Relaxed structures: LaZr8

One point defect at a time was put into LaZr8: Zr vacancy (next to 2 La and 10 Zr); Zr vacancy (next to 1 La and 11 Zr); He interstitial. The perfect cell has 27 atoms. Its lattice was held, and the atoms relaxed.

LaZr8 (I4/mmm), relaxed in PBEsol:
{"group": "I4/mmm", "cell": {"a": 9.609, "c": 4.504}, "sites": [["La", "2a", 0, 0, 0], ["Zr", "8h", 0.1716, 0.1716, 0.5], ["Zr", "8i", 0, 0.3372, 0]]}

A neutral Zr vacancy (next to 2 La and 10 Zr) in LaZr8 (I4/mmm), 27-atom cell, relaxed in r2SCAN:
{"group": "Fmm2", "cell": {"a": 13.654, "b": 13.865, "c": 13.865}, "sites": [["La", "4a", 0, 0, 0.0034], ["La", "8d", 0.1369, 0, 0.4727], ["Zr", "4a", 0, 0, 0.6645], ["Zr", "8c", 0, 0.1604, 0.8243], ["Zr", "8c", 0, 0.1604, 0.1735], ["Zr", "8c", 0, 0.1908, 0.5155], ["Zr", "8d", 0.1715, 0, 0.8306], ["Zr", "8d", 0.1733, 0, 0.1716], ["Zr", "16e", 0.1665, 0.178, 0.3334], ["Zr", "16e", 0.1688, 0.1676, 0.6693], ["Zr", "16e", 0.1697, 0.1664, 0.0041]]}

A neutral Zr vacancy (next to 2 La and 10 Zr) in LaZr8 (I4/mmm), 27-atom cell, relaxed in PBEsol:
{"group": "Fmm2", "cell": {"a": 13.511, "b": 13.589, "c": 13.589}, "sites": [["La", "4a", 0, 0, 0.0036], ["La", "8d", 0.137, 0, 0.4724], ["Zr", "4a", 0, 0, 0.6628], ["Zr", "8c", 0, 0.1585, 0.1759], ["Zr", "8c", 0, 0.1596, 0.8242], ["Zr", "8c", 0, 0.1915, 0.5135], ["Zr", "8d", 0.1717, 0, 0.1733], ["Zr", "8d", 0.1719, 0, 0.8313], ["Zr", "16e", 0.1664, 0.1779, 0.3331], ["Zr", "16e", 0.1684, 0.1663, 0.6679], ["Zr", "16e", 0.1701, 0.1647, 0.005]]}

A neutral Zr vacancy (next to 1 La and 11 Zr) in LaZr8 (I4/mmm), 27-atom cell, relaxed in r2SCAN:
{"group": "Imm2", "cell": {"a": 9.804, "b": 13.654, "c": 9.804}, "sites": [["La", "2a", 0, 0, 0.7809], ["La", "4d", 0, 0.3414, 0.0174], ["Zr", "2a", 0, 0, 0.3638], ["Zr", "4c", 0.1605, 0.5, 0.4931], ["Zr", "4c", 0.1687, 0.5, 0.8285], ["Zr", "4c", 0.1727, 0.5, 0.1951], ["Zr", "4d", 0, 0.3145, 0.3419], ["Zr", "4d", 0, 0.3376, 0.6572], ["Zr", "8e", 0.1611, 0.1617, 0.5183], ["Zr", "8e", 0.1694, 0.1532, 0.1748], ["Zr", "8e", 0.1824, 0.1889, 0.8383]]}

A neutral Zr vacancy (next to 1 La and 11 Zr) in LaZr8 (I4/mmm), 27-atom cell, relaxed in PBEsol:
{"group": "Imm2", "cell": {"a": 9.609, "b": 13.511, "c": 9.609}, "sites": [["La", "2a", 0, 0, 0.7896], ["La", "4d", 0, 0.3413, 0.0205], ["Zr", "2a", 0, 0, 0.3615], ["Zr", "4c", 0.1623, 0.5, 0.492], ["Zr", "4c", 0.1692, 0.5, 0.8296], ["Zr", "4c", 0.1725, 0.5, 0.1943], ["Zr", "4d", 0, 0.3127, 0.3421], ["Zr", "4d", 0, 0.3375, 0.6579], ["Zr", "8e", 0.1617, 0.1598, 0.5196], ["Zr", "8e", 0.1667, 0.1501, 0.1697], ["Zr", "8e", 0.182, 0.1905, 0.839]]}

A neutral He interstitial in LaZr8 (I4/mmm), 27-atom cell, relaxed in r2SCAN:
28
Lattice="-4.9019 4.9019 6.8269 -4.9019 -4.9019 -6.8269 -4.9019 -4.9019 6.8269" pbc="T T T"
Zr -8.007 -4.962 -2.276
Zr -8.028 -1.769 -2.276
Zr -5.051 -1.77 -2.276
Zr -9.656 -6.552 0.013
Zr -9.657 -3.372 0.012
Zr -6.519 -3.288 0.07
Zr -6.521 -0.06 0.083
Zr -3.304 -0.06 0.08
Zr -8.206 -4.962 2.196
Zr -4.755 -1.65 2.263
Zr -4.755 1.53 2.263
Zr -8.039 -1.782 2.385
Zr -8.038 1.661 2.386
He -8.653 -4.961 4.551
Zr -12.93 -3.253 4.551
Zr -9.954 -3.251 4.551
Zr -6.348 -3.12 4.551
La -9.652 -0.06 4.551
Zr -6.248 -0.061 4.551
Zr -6.348 3 4.551
Zr -8.039 -1.782 6.717
Zr -8.038 1.661 6.717
La -4.917 4.842 6.778
Zr -11.421 -1.734 6.898
Zr -6.519 -3.288 9.032
Zr -6.521 -0.06 9.019
Zr -6.519 3.168 9.031
La -9.819 -0.06 9.151

A neutral He interstitial in LaZr8 (I4/mmm), 27-atom cell, relaxed in PBEsol:
28
Lattice="-4.8045 4.8045 6.7556 -4.8045 -4.8045 -6.7556 -4.8045 -4.8045 6.7556" pbc="T T T"
Zr -7.869 -4.862 -2.252
Zr -7.874 -1.721 -2.252
Zr -4.928 -1.73 -2.252
Zr -9.477 -6.425 0.015
Zr -9.476 -3.3 0.016
Zr -6.375 -3.232 0.053
Zr -6.397 -0.059 0.082
Zr -3.22 -0.06 0.09
Zr -8.024 -4.864 2.162
Zr -4.672 -1.62 2.237
Zr -4.672 1.505 2.236
Zr -7.884 -1.724 2.337
Zr -7.884 1.605 2.333
He -8.472 -4.866 4.504
Zr -12.678 -3.197 4.504
Zr -9.735 -3.194 4.504
Zr -6.226 -3.078 4.504
La -9.5 -0.059 4.504
Zr -6.16 -0.058 4.504
Zr -6.229 2.958 4.504
Zr -7.884 -1.724 6.67
Zr -7.884 1.605 6.674
La -4.797 4.746 6.713
Zr -11.178 -1.688 6.808
Zr -6.397 -0.059 8.926
Zr -6.375 -3.232 8.955
Zr -6.374 3.116 8.955
La -9.601 -0.059 9.05
